Relaxed structures from a DFT study of interstitial Cl in GeO2 (P42/mnm)

They can include metastable forms and reference structures, such as a clean host or a free molecule. Learned potentials proposed many of the starting structures, and made any amorphous part.

A periodic cell (ClGe32O64, charge -1), relaxed in r2SCAN:
97
Lattice="0 8.8233 -5.7402 8.8233 0 -5.7402 -8.8233 0 -5.7402" pbc="T T T"
O 0.573 7.761 -15.743
Ge -0.002 4.472 -14.368
Ge -0.035 8.805 -14.351
O -1.431 7.508 -14.324
O 0.891 3.683 -12.964
O -0.87 5.318 -12.922
Ge -2.245 6.631 -12.913
Ge 2.227 6.639 -12.937
O -3.548 8.023 -12.901
O 0.851 7.963 -12.92
O 5.26 7.976 -12.918
O 0.974 1.704 -11.611
O -5.5 7.01 -11.582
O -1.341 3.106 -11.478
Ge 0.011 4.444 -11.497
O -3.072 5.75 -11.486
O 1.357 5.793 -11.494
O 5.744 5.767 -11.489
O -1.364 7.497 -11.483
O 3.075 7.495 -11.493
O 7.416 7.493 -11.505
Ge -2.202 2.219 -10.051
Ge 2.203 2.235 -10.059
O -3.542 3.547 -10.057
O 5.318 3.586 -10.056
O -0.864 5.298 -10.059
O 3.554 5.266 -10.064
Ge -6.572 6.55 -10.079
Ge -2.215 6.626 -10.055
Ge 2.223 6.632 -10.061
O 0.866 7.969 -10.052
O -0.882 0.87 -10.037
O 0.869 3.621 -10.042
O -5.28 5.181 -10.022
Ge 6.6 6.633 -10.045
O -3.547 7.989 -10.049
O 5.258 7.981 -10.047
Ge -4.415 0.024 -8.61
Ge 4.478 0.084 -8.598
O -3.046 1.367 -8.615
O 1.332 1.351 -8.612
O -5.767 3.066 -8.619
O -1.337 3.092 -8.627
O 2.986 3.134 -8.608
O 7.519 3.106 -8.606
Ge -4.404 4.386 -8.611
Ge 0 4.441 -8.621
Ge 4.42 4.375 -8.632
O -7.449 5.771 -8.626
O -3.078 5.764 -8.624
O 1.34 5.779 -8.63
O 5.728 5.768 -8.611
O -5.734 7.485 -8.625
O -1.352 7.477 -8.623
O 3.077 7.472 -8.62
Ge 0.004 8.818 -8.612
O -5.23 0.939 -7.225
O -0.838 0.877 -7.183
O 3.572 0.895 -7.163
Ge -6.675 2.25 -7.198
Ge -2.163 2.234 -7.196
Ge 2.195 2.221 -7.189
Ge 6.676 2.233 -7.16
O 5.29 3.526 -7.189
O -3.539 3.556 -7.177
O 0.836 3.561 -7.184
O 3.53 5.15 -7.239
O -5.263 5.27 -7.184
O -0.877 5.284 -7.191
Ge -2.227 6.626 -7.189
Ge 2.228 6.556 -7.197
O 0.869 7.961 -7.175
Ge 8.774 0.005 -5.75
O -2.955 1.373 -5.768
O 1.349 1.353 -5.751
O -5.767 3.074 -5.762
Ge 4.408 4.405 -5.763
O 1.308 5.735 -5.759
Ge 0.006 0.004 -5.745
Ge 4.417 0.026 -5.74
Ge -4.318 0.132 -5.717
O 5.781 1.356 -5.739
O -1.331 3.09 -5.741
O 3.06 3.061 -5.748
Ge -4.411 4.418 -5.75
Ge -0.015 4.424 -5.75
Cl -6.39 0.09 -5.065
O -0.828 0.872 -4.316
O 3.552 0.875 -4.311
Ge -2.174 2.223 -4.282
Ge 2.197 2.22 -4.317
O 0.857 3.577 -4.315
O -0.881 5.295 -4.313
O -4.756 1.339 -4.094
O 1.331 1.363 -2.892
O -2.871 1.31 -2.808
O -0.887 0.817 -1.452

A periodic cell (ClGe32O64, charge +1), relaxed in r2SCAN:
97
Lattice="0 8.8233 -5.7402 8.8233 0 -5.7402 -8.8233 0 -5.7402" pbc="T T T"
O 0.693 7.793 -15.77
Ge 0.005 8.815 -14.355
O 1.341 5.696 -14.284
O -1.416 7.52 -14.328
O 0.831 3.551 -12.902
O -0.866 5.304 -12.903
Ge -2.231 6.643 -12.899
Ge 2.221 6.643 -12.908
O 5.217 7.946 -12.935
O -3.61 8.018 -12.874
O 0.842 7.95 -12.917
O -1.352 3.079 -11.481
O 3.054 3.172 -11.481
Ge -0.008 4.447 -11.48
Ge 4.427 4.451 -11.481
O -3.085 5.764 -11.48
O 1.371 5.765 -11.48
O -5.656 7.012 -11.48
O -1.389 7.533 -11.481
O 3.051 7.513 -11.481
O 7.346 7.477 -11.48
Cl -6.314 8.563 -11.479
Ge 8.668 8.711 -11.481
O -0.811 0.875 -10.065
Ge -2.195 2.203 -10.064
O 0.83 3.551 -10.059
O -0.867 5.305 -10.058
Ge -2.232 6.643 -10.062
Ge 2.222 6.643 -10.053
O -3.611 8.018 -10.089
Ge 2.248 2.322 -10.013
O -3.551 3.525 -10.049
O 5.287 3.559 -10.041
O -5.276 5.2 -10.028
O 3.583 5.311 -10.034
Ge -6.683 6.423 -9.985
Ge 6.573 6.608 -10.015
O 5.217 7.946 -10.027
O 0.842 7.95 -10.044
O 1.407 1.314 -8.653
O 1.341 5.696 -8.677
O -5.816 7.497 -8.674
Ge -4.414 0.044 -8.606
Ge 4.409 0.043 -8.616
O -2.97 1.323 -8.633
O -1.344 3.099 -8.649
O 7.479 3.099 -8.571
O -5.805 3.152 -8.649
O 3.02 3.151 -8.572
Ge -4.391 4.401 -8.609
Ge -0.03 4.414 -8.627
Ge 4.433 4.401 -8.612
Ge 8.794 4.413 -8.593
O -3.085 5.765 -8.645
O 5.74 5.765 -8.576
O -1.417 7.521 -8.633
Ge 0.006 8.815 -8.605
O 3.007 7.497 -8.547
O -5.029 1.188 -7.266
O -0.799 0.906 -7.191
O 3.568 0.889 -7.177
Ge 2.19 2.206 -7.175
Ge 6.628 2.203 -7.157
Ge -6.575 2.321 -7.209
Ge -2.14 2.26 -7.222
O 0.819 3.533 -7.191
O 5.273 3.526 -7.172
O -3.537 3.559 -7.18
O 3.548 5.2 -7.193
O -5.241 5.311 -7.187
O -0.875 5.292 -7.196
Ge 2.141 6.423 -7.236
Ge -2.249 6.608 -7.206
O 0.693 7.793 -7.191
Ge 0.007 0.013 -5.74
Ge 4.409 0.01 -5.741
Ge -4.197 0.291 -5.741
O 1.362 1.333 -5.74
O 5.789 1.31 -5.74
O -7.389 1.397 -5.739
O -2.863 1.417 -5.74
O -1.345 3.114 -5.741
O 3.042 3.065 -5.741
Ge -0.045 4.394 -5.74
Ge 4.418 4.372 -5.74
O -3.066 5.75 -5.741
O 1.292 5.662 -5.74
O -0.799 0.905 -4.29
O 3.569 0.889 -4.306
Ge 2.19 2.206 -4.306
Ge -2.139 2.26 -4.259
O 0.818 3.531 -4.289
O -0.876 5.291 -4.285
O -5.029 1.186 -4.218
O -2.971 1.323 -2.85
O 1.407 1.314 -2.828
O -0.812 0.876 -1.416

A periodic cell (ClGe32O64, charge +3), relaxed in r2SCAN:
97
Lattice="0 8.8233 -5.7402 8.8233 0 -5.7402 -8.8233 0 -5.7402" pbc="T T T"
O 0.908 8.041 -15.793
O -1.319 7.41 -14.358
Ge -0.054 8.816 -14.355
O 1.288 5.817 -14.325
Ge 4.45 8.817 -14.301
Ge -2.224 6.456 -12.996
O 0.867 3.645 -12.918
O -0.883 5.242 -12.918
Ge 2.208 6.625 -12.902
O -3.435 7.963 -12.944
O 0.87 8.018 -12.929
O 5.304 8.001 -12.895
O 1.158 1.486 -11.481
O -1.347 3.055 -11.482
Ge -0.02 4.42 -11.482
Ge 4.368 4.413 -11.481
O -3.083 5.753 -11.481
O 1.275 5.83 -11.481
O 5.712 5.784 -11.48
O -5.676 7.426 -11.48
O -1.378 7.461 -11.481
O 3.069 7.477 -11.48
Ge -2.71 8.713 -11.477
Ge -2.238 2.215 -10.053
O 3.474 5.226 -10.062
O -5.315 5.277 -10.055
Ge 2.208 6.625 -10.06
Ge 6.608 6.618 -10.071
O 5.303 8.002 -10.063
O -0.941 0.82 -10.031
Ge 2.067 2.27 -10.011
O -3.559 3.59 -10.03
O 0.866 3.646 -10.044
O 5.258 3.61 -10.043
O -0.884 5.242 -10.044
Ge -2.224 6.452 -9.966
Ge -6.67 6.606 -9.991
O -3.438 7.96 -10.014
O 0.869 8.019 -10.034
O 3.362 0.809 -9.798
O 5.692 5.76 -8.662
Ge 4.448 8.82 -8.656
O -3.091 1.403 -8.579
O 1.186 1.439 -8.557
O 5.731 1.402 -8.644
O -5.781 3.057 -8.603
O -1.304 3.067 -8.637
O 3.044 3.055 -8.62
Ge -8.817 4.439 -8.63
Ge -4.473 4.416 -8.609
Ge 0.006 4.439 -8.592
Ge 4.351 4.418 -8.612
O -3.13 5.759 -8.558
O 1.287 5.817 -8.637
O -5.704 7.426 -8.603
O -1.321 7.409 -8.604
O 3.119 7.426 -8.619
Ge -0.055 8.815 -8.607
O -5.463 0.812 -7.426
O 3.514 0.847 -7.167
Ge 2.209 2.231 -7.181
Ge 6.585 2.215 -7.169
Ge -6.753 2.265 -7.212
Ge -2.191 2.375 -7.212
O -3.566 3.608 -7.178
O 0.899 3.627 -7.169
O 5.264 3.59 -7.191
O -5.349 5.226 -7.16
O -0.887 5.26 -7.172
O 3.507 5.277 -7.165
Ge 2.154 6.607 -7.231
O 0.907 8.041 -7.169
O -1.033 0.773 -7.08
Ge -2.215 6.617 -7.149
Ge 4.389 0.028 -5.739
Ge 8.771 0.016 -5.741
Ge 0.153 0.054 -5.742
Cl -5.406 0.278 -5.734
O 1.312 1.435 -5.741
O 5.709 1.39 -5.741
O -3.135 1.573 -5.74
O -5.75 2.945 -5.74
O -1.293 3.096 -5.741
O 3.077 3.054 -5.741
Ge 4.382 4.402 -5.74
Ge 0.026 4.458 -5.741
O 1.327 5.843 -5.741
O -1.317 7.447 -5.74
O -1.04 0.77 -4.406
O 3.514 0.848 -4.314
Ge 2.208 2.231 -4.301
Ge -2.191 2.377 -4.27
O 0.899 3.627 -4.313
O -0.887 5.259 -4.309
O 1.183 1.439 -2.926
O -1.304 3.066 -2.845
O -0.942 0.819 -1.452

A periodic cell (ClGe32O64, atomic moments summing to 0.9 μB), relaxed in r2SCAN:
97
Lattice="0 8.8233 -5.7402 8.8233 0 -5.7402 -8.8233 0 -5.7402" pbc="T T T"
O 0.677 7.82 -15.779
Ge -0.009 4.436 -14.355
Ge -0.014 8.814 -14.354
O 1.343 5.751 -14.332
O -1.388 7.496 -14.338
O 0.864 3.618 -12.936
O -0.869 5.298 -12.916
Ge -2.216 6.614 -12.921
Ge 2.225 6.636 -12.922
O -3.542 7.992 -12.943
O 0.856 7.97 -12.921
O 5.248 7.98 -12.931
O -5.552 6.937 -11.575
O 1.134 1.592 -11.5
O -1.339 3.084 -11.482
O 3.054 3.108 -11.501
Ge -0.001 4.441 -11.492
Ge 4.419 4.434 -11.488
O -3.081 5.767 -11.485
O 1.353 5.785 -11.492
O 5.748 5.775 -11.488
O -1.375 7.513 -11.49
O 3.07 7.5 -11.491
O 7.424 7.497 -11.502
Cl -6.157 8.736 -10.899
Ge -2.204 2.213 -10.059
O -3.541 3.545 -10.057
O -0.876 5.304 -10.064
O 3.558 5.285 -10.059
Ge -2.214 6.637 -10.055
Ge 2.22 6.637 -10.065
O -3.549 8.031 -10.057
O 0.86 7.971 -10.053
O 5.256 7.977 -10.054
O -0.875 0.863 -10.036
Ge 2.205 2.334 -10.022
O 0.845 3.627 -10.041
O 5.301 3.581 -10.049
O -5.29 5.168 -10.018
Ge -6.624 6.468 -10.045
Ge 6.605 6.633 -10.046
O 3.886 1.383 -9.801
Ge 4.423 0.077 -8.6
O 1.373 1.33 -8.647
O -3.033 1.36 -8.62
O -5.773 3.083 -8.618
O -1.343 3.097 -8.641
O 7.499 3.099 -8.596
O 2.942 3.22 -8.564
Ge -4.398 4.387 -8.607
Ge -0.025 4.446 -8.618
Ge 4.421 4.399 -8.625
O -3.088 5.783 -8.633
O 1.317 5.775 -8.645
O 5.741 5.77 -8.612
O -5.755 7.467 -8.632
O -1.349 7.489 -8.618
O 3.057 7.48 -8.61
O -5.178 0.979 -7.251
O -0.83 0.89 -7.189
O 3.554 0.9 -7.161
Ge -6.638 2.248 -7.189
Ge 2.184 2.229 -7.181
Ge 6.648 2.22 -7.164
Ge -2.153 2.251 -7.212
O 0.802 3.546 -7.185
O 5.282 3.53 -7.188
O -3.532 3.563 -7.177
O 3.544 5.188 -7.221
O -5.258 5.28 -7.185
O -0.894 5.286 -7.191
Ge 2.174 6.53 -7.221
Ge -2.235 6.636 -7.193
O 0.878 7.97 -7.154
Ge 4.413 0.024 -5.75
Ge -4.179 0.138 -5.8
O -2.946 1.409 -5.758
Ge 4.411 4.395 -5.757
O 1.278 5.716 -5.76
Ge 0.006 0.014 -5.746
Ge 8.759 0.007 -5.743
O 5.777 1.346 -5.745
O 1.344 1.358 -5.746
O -1.342 3.095 -5.739
O 3.049 3.071 -5.745
Ge -0.037 4.413 -5.746
O -0.829 0.883 -4.31
O 3.55 0.882 -4.324
Ge -2.162 2.242 -4.275
Ge 2.196 2.226 -4.31
O 0.844 3.564 -4.307
O -0.882 5.286 -4.301
Ge 0.01 0.002 -2.872
Ge 4.399 0.027 -2.9
O 1.351 1.35 -2.871
O -2.93 1.319 -2.84
O -0.854 0.854 -1.446

A periodic cell (ClGe32O64, charge +2, atomic moments summing to 0.9 μB), relaxed in r2SCAN:
97
Lattice="0 8.8233 -5.7402 8.8233 0 -5.7402 -8.8233 0 -5.7402" pbc="T T T"
O 0.911 8.035 -15.798
O -1.328 7.434 -14.363
O 1.307 5.806 -14.343
Ge 4.408 8.821 -14.27
Ge -2.202 6.475 -13.002
O -3.517 7.891 -13.049
O 0.845 3.641 -12.93
O -0.853 5.286 -12.902
Ge 2.198 6.624 -12.906
O 0.823 7.981 -12.899
O 5.285 7.982 -12.889
O 1.178 1.503 -11.481
O -1.345 3.068 -11.481
O 3.024 3.05 -11.48
Ge -0.011 4.416 -11.481
Ge 4.386 4.42 -11.481
O -3.076 5.771 -11.481
O 1.312 5.788 -11.481
O 5.736 5.769 -11.481
O -5.668 7.219 -11.481
O 3.058 7.481 -11.481
O -1.549 7.606 -11.481
Ge -3.182 8.593 -11.481
Ge -2.227 2.206 -10.055
O 5.255 3.553 -10.053
O -0.853 5.286 -10.06
O 3.516 5.251 -10.053
Ge 2.198 6.624 -10.056
Ge 6.614 6.62 -10.069
O 0.823 7.981 -10.062
O 5.285 7.982 -10.072
O -0.913 0.834 -10.037
Ge 2.081 2.299 -10.003
O -3.552 3.568 -10.042
O 0.845 3.641 -10.032
O -5.294 5.241 -10.032
Ge -2.203 6.475 -9.959
Ge -6.637 6.599 -10.031
O -3.517 7.891 -9.912
O 3.404 0.877 -9.78
O 5.735 5.723 -8.662
Ge 4.407 8.821 -8.691
Ge -0.023 0.002 -8.614
O -3.074 1.373 -8.591
O 1.234 1.425 -8.573
O 5.749 1.374 -8.631
O -5.795 3.086 -8.618
O -1.326 3.098 -8.649
O 3.029 3.085 -8.604
O 7.497 3.098 -8.572
Ge -4.446 4.395 -8.603
Ge 4.377 4.395 -8.619
Ge -8.817 4.454 -8.636
Ge 0.006 4.454 -8.586
O -3.088 5.723 -8.559
O 1.307 5.806 -8.619
O -1.328 7.434 -8.599
O -5.744 7.453 -8.59
O 3.079 7.453 -8.631
O -5.417 0.88 -7.441
O -0.924 0.849 -7.162
Ge 2.192 2.236 -7.173
Ge 6.596 2.206 -7.167
Ge -6.741 2.299 -7.218
Ge -2.147 2.325 -7.217
O -3.569 3.553 -7.168
O 0.867 3.598 -7.173
O 5.272 3.568 -7.18
O 3.529 5.24 -7.19
O -5.308 5.251 -7.168
O -0.889 5.269 -7.176
Ge -2.21 6.62 -7.153
Ge 2.186 6.598 -7.191
O 0.911 8.034 -7.163
O 3.52 0.867 -7.149
Ge 4.389 0.017 -5.74
Ge 8.794 0.018 -5.74
Ge 0.056 0.082 -5.741
Cl -5.357 0.5 -5.74
O 1.324 1.405 -5.74
O 5.73 1.367 -5.74
O -2.989 1.493 -5.741
O -1.303 3.114 -5.741
O 3.06 3.065 -5.741
Ge 0.011 4.45 -5.741
Ge 4.383 4.402 -5.741
O 1.286 5.792 -5.74
O -1.325 7.461 -5.741
O -0.924 0.849 -4.319
O 3.52 0.866 -4.332
Ge 2.192 2.236 -4.308
Ge -2.147 2.326 -4.265
O 0.866 3.597 -4.309
O -0.889 5.268 -4.305
Ge -0.023 0.002 -2.868
O 1.235 1.425 -2.908
O -0.913 0.834 -1.444

A periodic cell (ClGe32O64, charge +2, atomic moments summing to 0.9 μB), relaxed in r2SCAN:
97
Lattice="0 8.8233 -5.7402 8.8233 0 -5.7402 -8.8233 0 -5.7402" pbc="T T T"
O 0.866 7.979 -15.81
O -1.373 7.481 -14.384
Ge -0.021 8.681 -14.29
O -0.868 5.299 -12.964
O -3.535 7.964 -12.955
O 0.82 3.56 -12.945
Ge -2.21 6.618 -12.916
Ge 2.223 6.603 -12.925
O 0.853 7.91 -12.892
O 5.316 7.958 -12.88
O 2.95 3.4 -11.667
O -1.306 3.063 -11.488
Ge -4.403 4.431 -11.497
Ge -0.034 4.503 -11.542
O -3.052 5.762 -11.494
O 1.367 5.752 -11.493
O -5.753 7.45 -11.51
O -1.338 7.476 -11.502
O 3.071 7.49 -11.493
O 7.453 7.478 -11.467
Ge -4.356 8.705 -11.503
Cl 3.297 2.175 -10.421
O -0.647 0.998 -10.055
Ge 1.045 1.946 -10.075
Ge -2.254 2.281 -10.056
O -3.549 3.583 -10.058
O 5.338 3.644 -10.075
O 0.831 3.659 -10.065
O -5.25 5.284 -10.061
O -0.859 5.294 -10.064
O 3.604 5.32 -10.056
Ge -6.599 6.598 -10.054
Ge -2.18 6.612 -10.063
Ge 2.23 6.633 -10.059
O 0.867 7.965 -10.069
Ge 6.597 6.599 -10.049
O -3.498 7.922 -10.041
O 5.27 7.966 -10.043
O -5.754 3.094 -8.66
O -3.027 1.34 -8.64
O 5.712 1.37 -8.645
O -1.317 3.071 -8.629
Ge -4.398 4.438 -8.627
Ge 4.45 4.45 -8.609
Ge -0.026 4.495 -8.587
O -3.03 5.75 -8.623
O -7.481 5.757 -8.627
O 1.368 5.751 -8.636
O 5.775 5.773 -8.61
O -5.746 7.444 -8.601
O -1.327 7.469 -8.629
O 3.061 7.5 -8.614
Ge -4.337 8.735 -8.555
O 1.339 1.245 -8.503
O 3.049 3.224 -8.479
Ge -6.624 2.251 -7.276
O -0.877 0.825 -7.186
O 3.593 0.861 -7.178
Ge -2.206 2.198 -7.185
Ge 2.262 2.229 -7.162
Ge 6.62 2.202 -7.192
O -3.545 3.556 -7.193
O 0.847 3.55 -7.203
O 5.309 3.567 -7.169
O -0.853 5.298 -7.161
O 3.592 5.309 -7.177
O -5.199 5.354 -7.221
Ge -2.185 6.624 -7.21
Ge 2.221 6.593 -7.197
O 0.849 7.906 -7.239
O -5.258 0.893 -7.149
O -7.584 1.278 -5.952
O 1.364 1.349 -5.768
O -1.342 3.049 -5.767
Ge 0.012 4.399 -5.751
Ge -4.341 4.535 -5.782
O -3.023 5.793 -5.77
O 1.349 5.756 -5.753
Ge -0.036 8.678 -5.847
Ge 0.008 0.007 -5.744
Ge 4.413 0.007 -5.723
O -3.096 1.335 -5.729
O 5.807 1.335 -5.725
O 3.082 3.086 -5.734
O -0.862 0.861 -4.327
O 3.566 0.883 -4.309
Ge -2.192 2.213 -4.322
Ge 2.203 2.212 -4.338
O 0.853 3.544 -4.326
O -0.865 5.269 -4.328
O -5.347 0.514 -4.233
Ge 0.004 0 -2.914
Ge 4.399 0.019 -2.88
O 1.349 1.346 -2.91
O -1.345 3.051 -2.884
Ge -0.007 4.411 -2.907
O -0.911 0.801 -1.479

A periodic cell (ClGe32O64, charge +1), relaxed in r2SCAN:
97
Lattice="0 8.8233 -5.7402 8.8233 0 -5.7402 -8.8233 0 -5.7402" pbc="T T T"
O 0.723 7.854 -15.808
O -1.348 7.487 -14.357
O -0.859 5.286 -12.952
O -3.513 7.949 -12.964
O 0.871 3.606 -12.946
Ge -2.168 6.626 -12.926
Ge 2.215 6.63 -12.928
O 5.282 7.925 -12.888
O 0.88 7.984 -12.931
O 0.949 1.436 -11.769
O -1.326 3.063 -11.502
O 3.007 3.169 -11.504
Ge -4.395 4.424 -11.486
Ge -0.031 4.458 -11.531
O 5.753 5.746 -11.47
O -3.035 5.756 -11.502
O 1.348 5.768 -11.491
O -5.668 7.432 -11.477
O -1.318 7.472 -11.498
O 3.073 7.473 -11.481
Ge 8.637 8.74 -11.531
Ge -4.223 8.757 -11.506
O -0.868 0.855 -10.056
Ge -2.202 2.219 -10.056
O 5.26 3.542 -10.054
O -3.539 3.557 -10.058
O -0.86 5.274 -10.062
Ge -6.615 6.588 -10.055
Ge -2.166 6.589 -10.058
O 0.864 7.963 -10.055
O 0.779 3.637 -10.047
O 3.539 5.25 -10.033
O -5.255 5.266 -10.05
Ge 2.206 6.632 -10.049
Ge 6.617 6.615 -10.036
O -3.46 7.898 -10.034
O 5.269 7.966 -10.045
Ge 2.215 2.679 -9.895
Ge -4.407 0.025 -8.626
Ge 0.014 0.022 -8.62
O -3.047 1.359 -8.622
O -5.747 3.082 -8.638
O -1.34 3.086 -8.618
Ge -4.397 4.412 -8.62
Ge -0.043 4.466 -8.574
Ge 4.489 4.463 -8.598
O -3.047 5.724 -8.621
O -7.46 5.76 -8.616
O 1.347 5.764 -8.612
O 5.786 5.767 -8.618
O -1.317 7.422 -8.61
O -5.765 7.507 -8.644
O 3.068 7.488 -8.613
Ge -4.32 8.753 -8.565
Ge 0 8.807 -8.626
O 1.32 1.465 -8.54
O 3.149 3.121 -8.496
Ge -6.618 2.256 -7.25
O 3.574 0.841 -7.174
O -5.215 0.886 -7.188
O -0.853 0.859 -7.185
Ge -2.181 2.218 -7.19
Ge 6.616 2.209 -7.188
O -3.562 3.541 -7.174
O 0.872 3.586 -7.175
O 5.304 3.572 -7.172
O -5.247 5.301 -7.197
O 3.587 5.293 -7.179
Ge -2.229 6.574 -7.197
Ge 2.227 6.621 -7.18
O 0.855 7.958 -7.166
Ge 2.206 2.176 -7.119
O -0.872 5.277 -7.149
Ge 0.002 0 -5.752
O -2.998 1.333 -5.762
Ge -4.391 4.442 -5.755
O 1.371 5.755 -5.755
O -1.416 7.429 -5.758
Ge 4.411 0.007 -5.729
O 1.343 1.344 -5.718
O 5.764 1.35 -5.743
O -1.336 3.073 -5.743
O 3.077 3.066 -5.738
Ge 0.015 4.408 -5.739
Cl -6.572 0.805 -5.059
O -4.952 0.843 -4.259
O -0.856 0.846 -4.313
O 3.555 0.87 -4.311
Ge -2.185 2.207 -4.306
Ge 2.209 2.21 -4.316
O 0.875 3.563 -4.314
O -0.851 5.278 -4.318
O -3.05 1.354 -2.869
O 1.345 1.356 -2.899
O -1.33 3.069 -2.878
Ge 0.007 4.424 -2.898
O -0.993 0.761 -1.503

A periodic cell (ClGe32O64, charge -1), relaxed in r2SCAN:
97
Lattice="0 8.8233 -5.7402 8.8233 0 -5.7402 -8.8233 0 -5.7402" pbc="T T T"
O 0.882 7.971 -15.808
O -1.378 7.474 -14.367
Ge 0.01 8.821 -14.373
O 0.863 3.571 -12.942
O -0.859 5.288 -12.947
Ge 2.247 6.624 -12.932
Ge -2.308 6.654 -12.908
O 0.866 7.953 -12.947
O 5.275 7.977 -12.94
O -3.429 8.213 -12.872
O -1.333 3.066 -11.499
O 2.977 3.106 -11.536
Ge 0 4.436 -11.514
O 1.363 5.77 -11.506
O -5.692 7.482 -11.515
O -1.338 7.456 -11.504
O 3.079 7.491 -11.5
Ge -0.001 8.804 -11.509
O -3.088 5.758 -11.439
O 4.974 3.19 -10.179
O -0.856 0.845 -10.068
Ge -2.192 2.215 -10.063
Ge 2.214 2.228 -10.068
O -3.546 3.548 -10.055
O 0.852 3.561 -10.075
O -5.274 5.257 -10.051
O -0.851 5.281 -10.069
O 3.564 5.271 -10.081
Ge -6.594 6.624 -10.079
Ge -2.205 6.626 -10.067
Ge 2.216 6.626 -10.072
Ge 6.662 6.745 -10.142
O -3.535 7.995 -10.057
O 0.862 7.956 -10.073
O 5.283 7.99 -10.077
Cl 6.42 4.791 -9.334
Ge -8.742 4.447 -8.651
Ge -4.387 -0.001 -8.602
O 1.346 1.346 -8.637
O -3.051 1.374 -8.645
O -5.758 3.061 -8.632
O -1.326 3.074 -8.632
O 3.031 3.071 -8.618
Ge -4.411 4.405 -8.627
Ge 0.016 4.425 -8.641
Ge 4.343 4.487 -8.566
O -7.386 5.755 -8.605
O -3.063 5.758 -8.645
O 1.365 5.768 -8.647
O -5.734 7.487 -8.636
O -1.338 7.479 -8.642
O 3.028 7.536 -8.631
O 5.089 6.216 -8.153
O -5.28 0.894 -7.188
O -0.834 0.867 -7.202
O 3.553 0.86 -7.199
Ge -6.633 2.212 -7.205
Ge -2.181 2.212 -7.195
Ge 2.205 2.202 -7.193
Ge 6.64 2.195 -7.191
O -3.545 3.538 -7.21
O 0.862 3.543 -7.202
O 5.269 3.545 -7.171
O -5.245 5.269 -7.189
O -0.828 5.289 -7.213
Ge -2.203 6.615 -7.234
Ge 2.247 6.626 -7.202
O 0.88 7.967 -7.201
O 3.333 5.083 -7.104
Ge 4.419 0.022 -5.766
O -2.993 1.328 -5.773
O 1.353 1.323 -5.764
O -7.48 1.353 -5.757
O 5.772 1.351 -5.757
Ge -4.408 4.365 -5.762
Ge 0.073 4.435 -5.781
O -3.071 5.796 -5.839
O 1.413 5.795 -5.794
O -1.338 7.525 -5.821
Ge -4.402 0.061 -5.744
O 3.093 2.998 -5.739
O -1.341 3.112 -5.742
Ge 4.402 4.395 -5.74
O -0.443 5.519 -4.411
O -0.856 0.826 -4.343
O 3.57 0.847 -4.311
O -5.285 0.862 -4.319
Ge -2.213 2.178 -4.333
Ge 2.219 2.178 -4.324
O 0.905 3.536 -4.342
Ge -4.401 0.01 -2.888
Ge 0.007 0.001 -2.894
O -3.044 1.328 -2.868
O 1.349 1.338 -2.894
O -1.179 2.88 -2.876
O -0.846 0.836 -1.443
Ge 0.035 0.008 -0.028
